Relaxed structures: Ti5CN4

In Ti5CN4, one Ti atom in 15 (next to 2 C and 4 N) was replaced by Mo, Sn or W. All runs used one cell of 30 atoms, in which the atoms and the lattice relaxed.

Mo substituting for Ti (next to 2 C and 4 N) in Ti5CN4 (I4/m), 1 in 15, relaxed in PBE (VASP):
{"group": "I4/m", "cell": {"a": 6.752, "c": 12.8}, "sites": [["C", "2b", 0, 0, 0.5], ["C", "4e", 0, 0, 0.169], ["Mo", "2a", 0, 0, 0], ["N", "8h", 0.1035, 0.3069, 0], ["N", "16i", 0.1012, 0.3005, 0.3332], ["Ti", "4e", 0, 0, 0.3339], ["Ti", "8h", 0.1055, 0.2996, 0.5], ["Ti", "16i", 0.0974, 0.2973, 0.1664]]}

Sn substituting for Ti (next to 2 C and 4 N) in Ti5CN4 (I4/m), 1 in 15, relaxed in PBE (VASP):
{"group": "I4/m", "cell": {"a": 6.802, "c": 12.885}, "sites": [["C", "2b", 0, 0, 0.5], ["C", "4e", 0, 0, 0.1687], ["N", "8h", 0.1022, 0.3076, 0], ["N", "16i", 0.1009, 0.3001, 0.3342], ["Sn", "2a", 0, 0, 0], ["Ti", "4e", 0, 0, 0.3348], ["Ti", "8h", 0.0962, 0.2922, 0.5], ["Ti", "16i", 0.1009, 0.3022, 0.171]]}

W substituting for Ti (next to 2 C and 4 N) in Ti5CN4 (I4/m), 1 in 15, relaxed in PBE (VASP):
{"group": "I4/m", "cell": {"a": 6.754, "c": 12.803}, "sites": [["C", "2b", 0, 0, 0.5], ["C", "4e", 0, 0, 0.1678], ["N", "8h", 0.1023, 0.3018, 0], ["N", "16i", 0.1007, 0.3005, 0.3334], ["Ti", "4e", 0, 0, 0.3327], ["Ti", "8h", 0.0972, 0.2975, 0.5], ["Ti", "16i", 0.0975, 0.2976, 0.1672], ["W", "2a", 0, 0, 0]]}
